Relaxed structures: CuNbO3

Biaxial strain was applied to CuNbO3 in the (100) plane. Positive strain is tensile. The atoms and the rest of the lattice relaxed, so that the only stress is the imposed one.

CuNbO3 (P21/c), -0.8% biaxial strain in the (100) plane, relaxed in r2SCAN (VASP):
{"group": "P2_1/c", "cell": {"a": 5.697, "b": 5.086, "c": 7.628, "beta": 94.9}, "sites": [["Cu", "4e", 0.2599, 0.226, 0.4974], ["Nb", "4e", 0.2416, 0.729, 0.22], ["O", "4e", 0.0614, 0.0537, 0.3084], ["O", "4e", 0.2527, 0.6197, 0.4943], ["O", "4e", 0.45, 0.0644, 0.692]]}

CuNbO3 (P21/c), -0.8% biaxial strain in the (100) plane, relaxed in PBEsol (VASP):
{"group": "P2_1/c", "cell": {"a": 5.729, "b": 5.033, "c": 7.542, "beta": 94.99}, "sites": [["Cu", "4e", 0.2558, 0.2204, 0.497], ["Nb", "4e", 0.2419, 0.7223, 0.2204], ["O", "4e", 0.0615, 0.0481, 0.3087], ["O", "4e", 0.2533, 0.6146, 0.4938], ["O", "4e", 0.4518, 0.0712, 0.6914]]}

CuNbO3 (P21/c), +0.8% biaxial strain in the (100) plane, relaxed in r2SCAN (VASP):
{"group": "P2_1/c", "cell": {"a": 5.583, "b": 5.168, "c": 7.751, "beta": 95.81}, "sites": [["Cu", "4e", 0.2607, 0.24, 0.496], ["Nb", "4e", 0.2421, 0.7362, 0.2189], ["O", "4e", 0.064, 0.0554, 0.3079], ["O", "4e", 0.2537, 0.6269, 0.4946], ["O", "4e", 0.4442, 0.0637, 0.6921]]}

CuNbO3 (P21/c), +0.8% biaxial strain in the (100) plane, relaxed in PBEsol (VASP):
{"group": "P2_1/c", "cell": {"a": 5.61, "b": 5.115, "c": 7.663, "beta": 95.89}, "sites": [["Cu", "4e", 0.2543, 0.232, 0.4959], ["Nb", "4e", 0.2421, 0.728, 0.2175], ["O", "4e", 0.0651, 0.0491, 0.3075], ["O", "4e", 0.2541, 0.6209, 0.4933], ["O", "4e", 0.446, 0.0722, 0.6922]]}

CuNbO3 (P21/c), +1.6% biaxial strain in the (100) plane, relaxed in r2SCAN (VASP) (doubtful: two programs disagree under PBEsol):
{"group": "P2_1/c", "cell": {"a": 5.526, "b": 5.209, "c": 7.812, "beta": 96.33}, "sites": [["Cu", "4e", 0.2606, 0.2462, 0.4948], ["Nb", "4e", 0.2428, 0.7406, 0.2186], ["O", "4e", 0.0649, 0.056, 0.3078], ["O", "4e", 0.2546, 0.6296, 0.4949], ["O", "4e", 0.4414, 0.063, 0.6917]]}

CuNbO3 (P21/c), +1.6% biaxial strain in the (100) plane, relaxed in PBEsol (VASP) (doubtful: two programs disagree under PBEsol):
{"group": "P2_1/c", "cell": {"a": 5.549, "b": 5.155, "c": 7.724, "beta": 96.48}, "sites": [["Cu", "4e", 0.254, 0.2401, 0.4949], ["Nb", "4e", 0.2423, 0.7318, 0.2173], ["O", "4e", 0.0666, 0.0498, 0.3076], ["O", "4e", 0.2548, 0.6247, 0.4934], ["O", "4e", 0.4428, 0.0715, 0.6919]]}

CuNbO3 (P21/c), +1.6% biaxial strain in the (100) plane, other dimensions held, relaxed in r2SCAN (VASP):
{"group": "P2_1/c", "cell": {"a": 5.642, "b": 5.209, "c": 7.812, "beta": 95.41}, "sites": [["Cu", "4e", 0.2621, 0.2359, 0.4974], ["Nb", "4e", 0.2418, 0.7369, 0.2181], ["O", "4e", 0.0613, 0.0576, 0.3081], ["O", "4e", 0.2529, 0.6252, 0.4966], ["O", "4e", 0.4451, 0.0586, 0.6921]]}

CuNbO3 (P21/c), +1.6% biaxial strain in the (100) plane, other dimensions held, relaxed in PBEsol (VASP):
{"group": "P2_1/c", "cell": {"a": 5.672, "b": 5.155, "c": 7.724, "beta": 95.49}, "sites": [["Cu", "4e", 0.2559, 0.2289, 0.4971], ["Nb", "4e", 0.2421, 0.7303, 0.2177], ["O", "4e", 0.0618, 0.0512, 0.3084], ["O", "4e", 0.2533, 0.6198, 0.4955], ["O", "4e", 0.4467, 0.0664, 0.6918]]}
